Relaxed structures: Zr3TiN2

The Ti and Zr atoms of Zr3TiN2 were arranged in different patterns on the sites that they share. All patterns used one cell of 12 atoms with 8 of these sites, and the atoms and the lattice relaxed.

Zr3TiN2 (Pm), relaxed in PBE (GPAW):
{"group": "Pm", "cell": {"a": 5.306, "b": 3.238, "c": 5.307, "beta": 92.37}, "sites": [["N", "1a", 0.0099, 0, 0.01], ["N", "1b", 0.4849, 0.5, 0.4849], ["Ti", "1a", 0.2996, 0, 0.2997], ["Zr", "1a", 0.7022, 0, 0.702], ["Zr", "1b", 0.2074, 0.5, 0.7961], ["Zr", "1b", 0.796, 0.5, 0.2073]]}
